Relaxed structures: NbRu3

The amount of Cu in strained NbRu3 was varied, by putting it in place of one Ru atom (site 2 of 2) in cells of 32, 16 and 8 atoms. In each cell the atoms and the lattice normal to the strained plane relaxed.

NbRu3 (P4/mmm), under -1.6% of biaxial strain in the (001) plane, relaxed in PBE (Quantum ESPRESSO):
{"group": "P4/mmm", "cell": {"a": 3.788, "c": 4.014}, "sites": [["Nb", "1a", 0, 0, 0], ["Ru", "1c", 0.5, 0.5, 0], ["Ru", "2e", 0, 0.5, 0.5]]}

Cu substituting for Ru (site 2 of 2) in NbRu3 (P4/mmm), under -1.6% of biaxial strain in the (001) plane, 4.17% Cu, relaxed in PBEsol (our DFT code):
{"group": "I4/mmm", "cell": {"a": 10.715, "c": 7.816}, "sites": [["Cu", "2a", 0, 0, 0], ["Nb", "8i", 0, 0.2516, 0], ["Nb", "8j", 0, 0.2501, 0.5], ["Ru", "2b", 0, 0, 0.5], ["Ru", "4c", 0, 0.5, 0], ["Ru", "8h", 0.249, 0.249, 0.5], ["Ru", "16k", 0.1254, 0.3746, 0.25], ["Ru", "16m", 0.1238, 0.1238, 0.2499]]}

Cu substituting for Ru (site 2 of 2) in NbRu3 (P4/mmm), under -1.6% of biaxial strain in the (001) plane, 8.33% Cu, relaxed in PBEsol (our DFT code):
{"group": "I4/mmm", "cell": {"a": 7.577, "c": 7.798}, "sites": [["Cu", "2b", 0, 0, 0.5], ["Nb", "8h", 0.248, 0.248, 0], ["Ru", "2a", 0, 0, 0], ["Ru", "4c", 0, 0.5, 0], ["Ru", "16n", 0, 0.2483, 0.25]]}

Cu substituting for Ru (site 2 of 2) in NbRu3 (P4/mmm), under -1.6% of biaxial strain in the (001) plane, 16.7% Cu, relaxed in PBEsol (our DFT code):
{"group": "I4/mmm", "cell": {"a": 5.358, "c": 7.716}, "sites": [["Cu", "2a", 0, 0, 0], ["Nb", "4c", 0, 0.5, 0], ["Ru", "2b", 0, 0, 0.5], ["Ru", "8f", 0.25, 0.25, 0.25]]}

Cu substituting for Ru (site 2 of 2) in NbRu3 (P4/mmm), under -1.6% of biaxial strain in the (001) plane, 16.7% Cu, relaxed in PBE (Quantum ESPRESSO):
{"group": "I4/mmm", "cell": {"a": 5.358, "c": 7.9}, "sites": [["Cu", "2a", 0, 0, 0], ["Nb", "4c", 0, 0.5, 0], ["Ru", "2b", 0, 0, 0.5], ["Ru", "8f", 0.25, 0.25, 0.25]]}
